Relaxed structures: Ti3Zn2O

The outermost plane of Ti on both faces of a (001) film of Ti3Zn2O was replaced by Cr, Zr or Hf. The film has 30 atoms in its cell. They relaxed, at the in-plane lattice that an earlier step gave it.

A (001) film of Ti3Zn2O, about 8 Å thick (on the ordered crystal's own axes), relaxed in PBEsol:
30
Lattice="6.7483 0 0 0 6.7483 0 0 0 20.8958" pbc="T T F"
Ti 0.063 4.174 6.647
Zn 4.493 5.553 6.846
O 5.96 2.565 7.131
Zn 2.761 3.793 7.306
Ti 2.026 6.423 7.325
Ti 4.328 1.49 7.591
Ti 0.854 1.958 8.132
Zn 6.292 6.262 8.372
O 2.59 0.904 8.772
Ti 5.359 3.62 8.849
Zn 1.198 4.563 9.132
Ti 3.662 5.927 9.354
Ti 3.106 2.535 9.844
Zn 5.573 1.174 10.089
Ti 1.424 0.263 10.448
O 4.198 4.237 10.448
Zn 0.513 2.862 10.807
Ti 5.9 5.329 11.052
Ti 2.509 4.773 11.542
Zn 3.872 0.489 11.764
Ti 4.815 3.076 12.047
O 0.783 5.845 12.123
Zn 2.173 2.143 12.524
Ti 6.478 0.833 12.764
Ti 0.197 4.108 13.305
Zn 4.643 5.675 13.589
Ti 2.012 6.409 13.571
O 5.871 2.475 13.765
Zn 2.883 3.942 14.05
Ti 4.261 1.624 14.248

A (001) film of Ti3Zn2O, about 8 Å thick (on the ordered crystal's own axes), with Cr for the outermost Ti, spin-polarized, relaxed in PBEsol:
30
Lattice="6.7483 0 0 0 6.7483 0 0 0 20.6033" pbc="T T F"
Cr 0.157 4.287 6.623
Zn 4.511 5.555 6.685
O 5.935 2.556 7.077
Ti 1.974 6.405 7.119
Zn 2.778 3.803 7.215
Ti 4.302 1.48 7.433
Ti 0.869 1.966 7.933
Zn 6.283 6.27 8.256
O 2.575 0.871 8.599
Ti 5.375 3.624 8.715
Zn 1.216 4.578 9.031
Ti 3.651 5.903 9.187
Ti 3.112 2.516 9.685
Zn 5.571 1.172 9.958
Ti 1.416 0.271 10.302
O 4.211 4.225 10.302
Zn 0.515 2.865 10.645
Ti 5.919 5.324 10.919
Ti 2.533 4.785 11.417
Zn 3.858 0.471 11.572
Ti 4.811 3.061 11.888
O 0.816 5.86 12.005
Zn 2.165 2.152 12.347
Ti 6.47 0.818 12.67
Ti 0.207 4.133 13.171
Zn 4.632 5.657 13.388
O 5.879 2.501 13.526
Ti 2.03 6.462 13.484
Zn 2.881 3.924 13.918
Cr 4.149 1.53 13.98

A (001) film of Ti3Zn2O, about 8 Å thick (on the ordered crystal's own axes), with Zr for the outermost Ti, relaxed in PBEsol:
30
Lattice="6.7483 0 0 0 6.7483 0 0 0 20.6033" pbc="T T F"
Zr 0.088 4.201 6.301
Zn 4.468 5.579 6.684
O 5.95 2.531 6.983
Zn 2.791 3.791 7.157
Ti 2.036 6.436 7.19
Ti 4.326 1.482 7.46
Ti 0.851 1.952 7.997
Zn 6.291 6.255 8.224
O 2.589 0.913 8.639
Ti 5.361 3.623 8.7
Zn 1.201 4.561 8.97
Ti 3.665 5.932 9.215
Ti 3.107 2.542 9.702
Zn 5.571 1.174 9.947
Ti 1.424 0.263 10.302
O 4.201 4.234 10.302
Zn 0.513 2.864 10.656
Ti 5.893 5.328 10.901
Ti 2.503 4.771 11.389
Zn 3.875 0.486 11.633
Ti 4.812 3.074 11.904
O 0.774 5.846 11.964
Zn 2.18 2.145 12.379
Ti 6.484 0.836 12.606
Ti 0.205 4.11 13.144
Zn 4.644 5.645 13.446
Ti 1.999 6.4 13.413
O 5.904 2.486 13.621
Zn 2.856 3.967 13.919
Zr 4.234 1.599 14.302

A (001) film of Ti3Zn2O, about 8 Å thick (on the ordered crystal's own axes), with Hf for the outermost Ti, spin-polarized, relaxed in PBEsol:
30
Lattice="6.7483 0 0 0 6.7483 0 0 0 20.6033" pbc="T T F"
Hf 0.089 4.214 6.351
Zn 4.472 5.579 6.671
O 5.96 2.546 6.962
Zn 2.786 3.792 7.154
Ti 2.036 6.451 7.172
Ti 4.331 1.48 7.458
Ti 0.854 1.945 8.003
Zn 6.291 6.261 8.225
O 2.596 0.909 8.638
Ti 5.36 3.616 8.71
Zn 1.204 4.563 8.979
Ti 3.663 5.922 9.203
Ti 3.103 2.544 9.701
Zn 5.571 1.174 9.944
Ti 1.428 0.259 10.302
O 4.199 4.236 10.302
Zn 0.514 2.864 10.659
Ti 5.891 5.332 10.903
Ti 2.513 4.773 11.4
Zn 3.872 0.483 11.625
Ti 4.819 3.076 11.893
O 0.778 5.84 11.965
Zn 2.175 2.144 12.379
Ti 6.49 0.833 12.6
Ti 0.207 4.104 13.146
Zn 4.643 5.649 13.45
Ti 1.985 6.4 13.431
O 5.89 2.476 13.641
Zn 2.856 3.963 13.932
Hf 4.222 1.598 14.253
